Relaxed structures: Pt5CuP

One point defect at a time was put into Pt5CuP: Pt vacancy (12-fold site); Cu-on-Pt antisite (11-fold site); N interstitial. The perfect cell has 28 atoms. Its lattice was held, and the atoms relaxed.

A neutral Pt vacancy (12-fold site) in Pt5CuP (P4/mmm), 28-atom cell, relaxed in r2SCAN:
{"group": "I4/mmm", "cell": {"a": 7.74, "c": 13.865}, "sites": [["Cu", "8h", 0.245, 0.245, 0], ["P", "4d", 0, 0.5, 0.25], ["P", "4e", 0, 0, 0.246], ["Pt", "2b", 0, 0, 0.5], ["Pt", "4c", 0, 0.5, 0], ["Pt", "16n", 0, 0.2488, 0.142], ["Pt", "16n", 0, 0.2509, 0.3551]]}

A neutral Pt vacancy (12-fold site) in Pt5CuP (P4/mmm), 28-atom cell, relaxed in PBEsol:
{"group": "I4/mmm", "cell": {"a": 7.721, "c": 13.721}, "sites": [["Cu", "8h", 0.2459, 0.2459, 0], ["P", "4d", 0, 0.5, 0.25], ["P", "4e", 0, 0, 0.246], ["Pt", "2b", 0, 0, 0.5], ["Pt", "4c", 0, 0.5, 0], ["Pt", "16n", 0, 0.249, 0.1416], ["Pt", "16n", 0, 0.2506, 0.3551]]}

A neutral Cu-on-Pt antisite (11-fold site) in Pt5CuP (P4/mmm), 28-atom cell, relaxed in r2SCAN:
28
Lattice="0 7.7405 0 -7.7405 0 0 3.8702 3.8702 6.9325" pbc="T T T"
Pt 0 0.054 0.012
Cu -5.795 1.935 0.006
Cu -1.946 1.935 0.006
Pt 0 3.816 0.012
Pt -3.87 3.895 0.013
Cu -5.805 5.805 0.016
Cu -1.935 5.805 0.016
Pt -3.87 7.716 0.013
Cu 0 1.935 1.898
Pt -3.87 1.935 1.998
Pt -5.863 3.822 2.019
Pt -1.878 3.822 2.019
Pt -3.87 5.805 2.041
Pt 0 5.805 1.971
Pt -5.863 7.789 2.019
Pt -1.878 7.789 2.019
P -3.87 3.853 3.462
P 0 3.894 3.468
P 0 7.717 3.468
P -3.87 7.758 3.462
Pt -1.94 3.86 4.933
Pt 1.94 3.86 4.933
Pt -3.87 5.805 4.903
Pt 0 5.805 4.939
Pt -1.94 7.751 4.933
Pt 1.94 7.751 4.933
Pt 0 9.676 4.859
Pt -3.87 9.676 4.955

A neutral Cu-on-Pt antisite (11-fold site) in Pt5CuP (P4/mmm), 28-atom cell, relaxed in PBEsol:
28
Lattice="0 7.7208 0 -7.7208 0 0 3.8604 3.8604 6.8604" pbc="T T T"
Pt 0 0.049 0.012
Cu -5.785 1.93 0.005
Cu -1.936 1.93 0.005
Pt 0 3.811 0.012
Pt -3.86 3.876 0.012
Cu -5.79 5.791 0.015
Cu -1.931 5.791 0.015
Pt -3.86 7.705 0.012
Cu 0 1.93 1.891
Pt -3.86 1.93 1.98
Pt -5.841 3.816 1.993
Pt -1.88 3.816 1.993
Pt -3.86 5.791 2.011
Pt 0 5.791 1.952
Pt -5.841 7.765 1.993
Pt -1.88 7.765 1.993
P -3.86 3.845 3.426
P 0 3.871 3.428
P -3.86 7.736 3.426
P 0 7.71 3.428
Pt 0 9.651 4.828
Pt -1.933 3.851 4.883
Pt 1.933 3.851 4.883
Pt -3.86 5.791 4.856
Pt 0 5.791 4.882
Pt -1.933 7.73 4.883
Pt 1.933 7.73 4.883
Pt -3.86 9.651 4.905

A neutral N interstitial in Pt5CuP (P4/mmm), 28-atom cell, relaxed in r2SCAN:
{"group": "Fmm2", "cell": {"a": 10.947, "b": 13.865, "c": 10.947}, "sites": [["Cu", "8b", 0.25, 0.25, 0.2515], ["Cu", "8c", 0, 0.2487, 0.5007], ["N", "4a", 0, 0, 0.664], ["P", "4a", 0, 0, 0.2507], ["P", "4a", 0, 0, 0.8158], ["P", "8d", 0.2496, 0, 0.4989], ["Pt", "8b", 0.25, 0.25, 0.0072], ["Pt", "8c", 0, 0.247, 0.2477], ["Pt", "16e", 0.1245, 0.1029, 0.1259], ["Pt", "16e", 0.125, 0.1048, 0.3759], ["Pt", "16e", 0.129, 0.1108, 0.6241], ["Pt", "16e", 0.1292, 0.1157, 0.876]]}

A neutral N interstitial in Pt5CuP (P4/mmm), 28-atom cell, relaxed in PBEsol:
{"group": "Fmm2", "cell": {"a": 10.919, "b": 13.721, "c": 10.919}, "sites": [["Cu", "8b", 0.25, 0.25, 0.2511], ["Cu", "8c", 0, 0.2481, 0.5009], ["N", "4a", 0, 0, 0.6636], ["P", "4a", 0, 0, 0.2515], ["P", "4a", 0, 0, 0.8166], ["P", "8d", 0.2493, 0, 0.9975], ["Pt", "8b", 0.25, 0.25, 0.0081], ["Pt", "8c", 0, 0.2468, 0.2466], ["Pt", "16e", 0.1246, 0.1029, 0.1257], ["Pt", "16e", 0.1249, 0.1054, 0.3761], ["Pt", "16e", 0.1289, 0.1098, 0.6248], ["Pt", "16e", 0.1292, 0.1169, 0.8759]]}
